Relaxed structures: In2O3

In In2O3, one In atom in 16 (site 2 of 2) was replaced by Sr, Y or Gd. All runs used one cell of 40 atoms, in which the atoms and the lattice relaxed.

In2O3 (Ia-3), relaxed in PBEsol:
{"group": "Ia-3", "cell": {"a": 10.162}, "sites": [["In", "8b", 0.25, 0.25, 0.25], ["In", "24d", 0, 0.25, 0.466], ["O", "48e", 0.11, 0.1545, 0.6178]]}

Sr substituting for In (site 2 of 2) in In2O3 (Ia-3), 1 in 16, spin-polarized, relaxed in PBEsol:
{"group": "C2", "cell": {"a": 14.399, "b": 10.225, "c": 10.23, "beta": 134.7}, "sites": [["In", "2a", 0, 0.034, 0], ["In", "2b", 0, 0.4663, 0.5], ["In", "2b", 0, 0.9663, 0.5], ["In", "4c", 0.0342, 0.246, 0.2868], ["In", "4c", 0.0362, 0.7513, 0.7853], ["In", "4c", 0.2468, 0.7456, 0.743], ["In", "4c", 0.248, 0.0015, 0.0331], ["In", "4c", 0.2487, 0.9975, 0.53], ["In", "4c", 0.2489, 0.2517, 0.7487], ["O", "4c", 0.1095, 0.1173, 0.5146], ["O", "4c", 0.1101, 0.8835, 0.0147], ["O", "4c", 0.1104, 0.6172, 0.7037], ["O", "4c", 0.112, 0.8469, 0.474], ["O", "4c", 0.1164, 0.3484, 0.7583], ["O", "4c", 0.1165, 0.1563, 0.9798], ["O", "4c", 0.1222, 0.3701, 0.2294], ["O", "4c", 0.1286, 0.6618, 0.2825], ["O", "4c", 0.1526, 0.1028, 0.2846], ["O", "4c", 0.1533, 0.3899, 0.5253], ["O", "4c", 0.1572, 0.8904, 0.7881], ["O", "4c", 0.1665, 0.6235, 0.0248], ["Sr", "2a", 0, 0.53, 0]]}

Sr substituting for In (site 2 of 2) in In2O3 (Ia-3), 1 in 16, spin-polarized, relaxed in r2SCAN:
{"group": "C2", "cell": {"a": 14.4, "b": 10.225, "c": 10.231, "beta": 134.7}, "sites": [["In", "2a", 0, 0.0341, 0], ["In", "2b", 0, 0.4664, 0.5], ["In", "2b", 0, 0.9665, 0.5], ["In", "4c", 0.034, 0.2459, 0.2867], ["In", "4c", 0.0366, 0.7514, 0.7857], ["In", "4c", 0.2467, 0.7454, 0.743], ["In", "4c", 0.248, 0.0015, 0.0332], ["In", "4c", 0.2485, 0.9973, 0.5295], ["In", "4c", 0.2488, 0.2518, 0.7487], ["O", "4c", 0.1093, 0.1172, 0.5145], ["O", "4c", 0.11, 0.8837, 0.0146], ["O", "4c", 0.1102, 0.6173, 0.7034], ["O", "4c", 0.1115, 0.8469, 0.4735], ["O", "4c", 0.1163, 0.3484, 0.7584], ["O", "4c", 0.1165, 0.1564, 0.9798], ["O", "4c", 0.123, 0.3695, 0.2308], ["O", "4c", 0.1288, 0.6621, 0.2834], ["O", "4c", 0.1527, 0.1025, 0.2847], ["O", "4c", 0.1536, 0.3899, 0.5258], ["O", "4c", 0.1575, 0.8907, 0.7884], ["O", "4c", 0.1674, 0.6241, 0.0252], ["Sr", "2a", 0, 0.5294, 0]]}

Y substituting for In (site 2 of 2) in In2O3 (Ia-3), 1 in 16, relaxed in PBEsol:
{"group": "C2", "cell": {"a": 14.361, "b": 10.195, "c": 10.179, "beta": 134.8}, "sites": [["In", "2a", 0, 0.0338, 0], ["In", "2b", 0, 0.4664, 0.5], ["In", "2b", 0, 0.9663, 0.5], ["In", "4c", 0.0342, 0.2482, 0.2851], ["In", "4c", 0.0344, 0.7517, 0.7832], ["In", "4c", 0.2488, 0.9991, 0.5316], ["In", "4c", 0.2488, 0.7481, 0.7473], ["In", "4c", 0.2489, 0.2514, 0.7483], ["In", "4c", 0.2493, 0.0007, 0.0338], ["O", "4c", 0.1099, 0.6178, 0.7052], ["O", "4c", 0.1101, 0.8818, 0.0149], ["O", "4c", 0.1102, 0.1181, 0.5153], ["O", "4c", 0.1126, 0.3779, 0.2102], ["O", "4c", 0.1164, 0.8465, 0.4776], ["O", "4c", 0.1174, 0.3467, 0.758], ["O", "4c", 0.1178, 0.1548, 0.9784], ["O", "4c", 0.1212, 0.656, 0.2665], ["O", "4c", 0.1536, 0.1072, 0.2854], ["O", "4c", 0.1537, 0.39, 0.522], ["O", "4c", 0.1559, 0.8905, 0.7876], ["O", "4c", 0.1568, 0.6135, 0.0231], ["Y", "2a", 0, 0.534, 0]]}

Y substituting for In (site 2 of 2) in In2O3 (Ia-3), 1 in 16, relaxed in r2SCAN:
{"group": "C2", "cell": {"a": 14.361, "b": 10.195, "c": 10.179, "beta": 134.8}, "sites": [["In", "2a", 0, 0.0339, 0], ["In", "2b", 0, 0.4665, 0.5], ["In", "2b", 0, 0.9663, 0.5], ["In", "4c", 0.0341, 0.248, 0.2851], ["In", "4c", 0.0345, 0.7518, 0.7832], ["In", "4c", 0.2486, 0.9989, 0.5312], ["In", "4c", 0.2486, 0.7479, 0.747], ["In", "4c", 0.2487, 0.2515, 0.7482], ["In", "4c", 0.2492, 0.0007, 0.0338], ["O", "4c", 0.1098, 0.6178, 0.7048], ["O", "4c", 0.1099, 0.8819, 0.0149], ["O", "4c", 0.11, 0.118, 0.5151], ["O", "4c", 0.1131, 0.3774, 0.2113], ["O", "4c", 0.1161, 0.8464, 0.4772], ["O", "4c", 0.1173, 0.3467, 0.7581], ["O", "4c", 0.1177, 0.155, 0.9784], ["O", "4c", 0.1214, 0.6563, 0.2672], ["O", "4c", 0.1536, 0.107, 0.2855], ["O", "4c", 0.1539, 0.3901, 0.5224], ["O", "4c", 0.1561, 0.8906, 0.7879], ["O", "4c", 0.1575, 0.614, 0.0233], ["Y", "2a", 0, 0.5336, 0]]}

Gd substituting for In (site 2 of 2) in In2O3 (Ia-3), 1 in 16, spin-polarized, relaxed in PBEsol:
{"group": "C2", "cell": {"a": 14.367, "b": 10.209, "c": 10.189, "beta": 134.76}, "sites": [["Gd", "2a", 0, 0.5334, 0], ["In", "2a", 0, 0.0339, 0], ["In", "2b", 0, 0.4665, 0.5], ["In", "2b", 0, 0.9664, 0.5], ["In", "4c", 0.034, 0.2474, 0.2854], ["In", "4c", 0.0348, 0.7522, 0.7833], ["In", "4c", 0.2482, 0.7473, 0.7463], ["In", "4c", 0.2482, 0.9986, 0.5305], ["In", "4c", 0.2486, 0.2519, 0.7478], ["In", "4c", 0.249, 0.0007, 0.0338], ["O", "4c", 0.1098, 0.6176, 0.705], ["O", "4c", 0.11, 0.8819, 0.015], ["O", "4c", 0.1102, 0.118, 0.5154], ["O", "4c", 0.114, 0.3761, 0.2132], ["O", "4c", 0.1157, 0.8467, 0.4773], ["O", "4c", 0.1172, 0.3471, 0.7579], ["O", "4c", 0.1177, 0.155, 0.9787], ["O", "4c", 0.1226, 0.6568, 0.2701], ["O", "4c", 0.1532, 0.1065, 0.2851], ["O", "4c", 0.1536, 0.39, 0.5221], ["O", "4c", 0.1564, 0.8906, 0.788], ["O", "4c", 0.1584, 0.6155, 0.0235]]}

Gd substituting for In (site 2 of 2) in In2O3 (Ia-3), 1 in 16, spin-polarized, relaxed in r2SCAN:
{"group": "C2", "cell": {"a": 14.365, "b": 10.21, "c": 10.19, "beta": 134.76}, "sites": [["Gd", "2a", 0, 0.5329, 0], ["In", "2a", 0, 0.034, 0], ["In", "2b", 0, 0.4665, 0.5], ["In", "2b", 0, 0.9664, 0.5], ["In", "4c", 0.0339, 0.2472, 0.2855], ["In", "4c", 0.0349, 0.7523, 0.7833], ["In", "4c", 0.248, 0.7471, 0.746], ["In", "4c", 0.248, 0.9984, 0.5301], ["In", "4c", 0.2484, 0.252, 0.7476], ["In", "4c", 0.2489, 0.0007, 0.0338], ["O", "4c", 0.1097, 0.6176, 0.7047], ["O", "4c", 0.1099, 0.882, 0.015], ["O", "4c", 0.11, 0.118, 0.5152], ["O", "4c", 0.1147, 0.3755, 0.2145], ["O", "4c", 0.1154, 0.8466, 0.4769], ["O", "4c", 0.1171, 0.3471, 0.7581], ["O", "4c", 0.1177, 0.1551, 0.9787], ["O", "4c", 0.123, 0.6571, 0.271], ["O", "4c", 0.1533, 0.1062, 0.2851], ["O", "4c", 0.1537, 0.3901, 0.5225], ["O", "4c", 0.1567, 0.8908, 0.7883], ["O", "4c", 0.1592, 0.6161, 0.0238]]}
